Relaxed structures: Ti4AlSb

In Ti4AlSb, a fraction x of the Sb atoms was replaced by Bi. Every composition used one cell of 12 atoms with 2 of these sites, and the atoms and the lattice relaxed.

Ti4AlSb (P-1), relaxed in r2SCAN (our DFT code):
{"group": "P-1", "cell": {"a": 3.711, "b": 5.112, "c": 6.207, "alpha": 107.4, "beta": 90.01, "gamma": 111.27}, "sites": [["Al", "1a", 0, 0, 0], ["Sb", "1b", 0, 0, 0.5], ["Ti", "2i", 0.331, 0.662, 0.6744], ["Ti", "2i", 0.3324, 0.6651, 0.1564]]}

Ti4AlSb (P-1), relaxed in PBEsol (our DFT code):
{"group": "P-1", "cell": {"a": 3.677, "b": 5.066, "c": 6.172, "alpha": 107.42, "beta": 90.01, "gamma": 111.27}, "sites": [["Al", "1a", 0, 0, 0], ["Sb", "1b", 0, 0, 0.5], ["Ti", "2i", 0.3306, 0.6613, 0.6743], ["Ti", "2i", 0.3324, 0.6649, 0.1565]]}

Ti4AlSb (P-1), relaxed in HISS (our DFT code):
{"group": "P-1", "cell": {"a": 3.691, "b": 5.085, "c": 6.134, "alpha": 107.19, "beta": 90.0, "gamma": 111.27}, "sites": [["Al", "1a", 0, 0, 0], ["Sb", "1b", 0, 0, 0.5], ["Ti", "2i", 0.3299, 0.6596, 0.6712], ["Ti", "2i", 0.3323, 0.6646, 0.1567]]}

Ti4AlSb (P-1), relaxed in HSE06 (our DFT code):
{"group": "P-1", "cell": {"a": 3.708, "b": 5.098, "c": 6.155, "alpha": 107.23, "beta": 90.01, "gamma": 111.31}, "sites": [["Al", "1a", 0, 0, 0], ["Sb", "1b", 0, 0, 0.5], ["Ti", "2i", 0.3301, 0.6601, 0.673], ["Ti", "2i", 0.3319, 0.6641, 0.1561]]}

Ti8Al2BiSb (P-1), relaxed in PBEsol (our DFT code):
{"group": "P-1", "cell": {"a": 5.094, "b": 6.762, "c": 7.231, "alpha": 117.25, "beta": 94.07, "gamma": 106.35}, "sites": [["Al", "2i", 0.2491, 0.2495, 0.2484], ["Bi", "1b", 0, 0, 0.5], ["Sb", "1e", 0.5, 0.5, 0], ["Ti", "2i", 0.0921, 0.75, 0.074], ["Ti", "2i", 0.1741, 0.5106, 0.6626], ["Ti", "2i", 0.3324, 0.9952, 0.8411], ["Ti", "2i", 0.4051, 0.7429, 0.4209]]}

Ti8Al2BiSb (P-1), relaxed in N12 (VASP):
{"group": "P-1", "cell": {"a": 5.088, "b": 6.796, "c": 7.237, "alpha": 62.56, "beta": 69.92, "gamma": 74.19}, "sites": [["Al", "2i", 0.2472, 0.0011, 0.2516], ["Bi", "1c", 0, 0.5, 0], ["Sb", "1h", 0.5, 0.5, 0.5], ["Ti", "2i", 0.0876, 0.3267, 0.4246], ["Ti", "2i", 0.1747, 0.1545, 0.8355], ["Ti", "2i", 0.3357, 0.8412, 0.6602], ["Ti", "2i", 0.4079, 0.6767, 0.0816]]}

Ti8Al2BiSb (P-1), relaxed in HISS (our DFT code):
{"group": "P-1", "cell": {"a": 5.109, "b": 6.756, "c": 7.199, "alpha": 116.74, "beta": 93.7, "gamma": 106.76}, "sites": [["Al", "2i", 0.2502, 0.2505, 0.248], ["Bi", "1b", 0, 0, 0.5], ["Sb", "1e", 0.5, 0.5, 0], ["Ti", "2i", 0.0926, 0.749, 0.0756], ["Ti", "2i", 0.1729, 0.5098, 0.6621], ["Ti", "2i", 0.3317, 0.9941, 0.8404], ["Ti", "2i", 0.4058, 0.7457, 0.4203]]}

Ti8Al2BiSb (P-1), relaxed in HSE06 (our DFT code):
{"group": "P-1", "cell": {"a": 5.123, "b": 6.778, "c": 7.228, "alpha": 116.77, "beta": 93.71, "gamma": 106.67}, "sites": [["Al", "2i", 0.2499, 0.2504, 0.2483], ["Bi", "1b", 0, 0, 0.5], ["Sb", "1e", 0.5, 0.5, 0], ["Ti", "2i", 0.0929, 0.7498, 0.0749], ["Ti", "2i", 0.1732, 0.5105, 0.6622], ["Ti", "2i", 0.3319, 0.9939, 0.8409], ["Ti", "2i", 0.4054, 0.7446, 0.421]]}

Ti4AlBi (C2/m), relaxed in r2SCAN (our DFT code):
{"group": "C2/m", "cell": {"a": 9.631, "b": 3.741, "c": 6.303, "beta": 108.57}, "sites": [["Al", "2a", 0, 0, 0], ["Bi", "2c", 0, 0, 0.5], ["Ti", "4i", 0.1693, 0.5, 0.8504], ["Ti", "4i", 0.17, 0.5, 0.3202]]}

Ti4AlBi (started in C2/m), relaxed in PBEsol (our DFT code):
{"group": "P-1", "cell": {"a": 3.708, "b": 5.122, "c": 6.263, "alpha": 107.22, "beta": 90.01, "gamma": 111.22}, "sites": [["Al", "1a", 0, 0, 0], ["Bi", "1b", 0, 0, 0.5], ["Ti", "2i", 0.3294, 0.6588, 0.6799], ["Ti", "2i", 0.3306, 0.6613, 0.1494]]}

Ti4AlBi (started in C2/m), relaxed in HISS (our DFT code):
{"group": "P-1", "cell": {"a": 3.735, "b": 5.135, "c": 6.205, "alpha": 73.05, "beta": 89.99, "gamma": 68.68}, "sites": [["Al", "1a", 0, 0, 0], ["Bi", "1b", 0, 0, 0.5], ["Ti", "2i", 0.3283, 0.3432, 0.6769], ["Ti", "2i", 0.3302, 0.3394, 0.149]]}
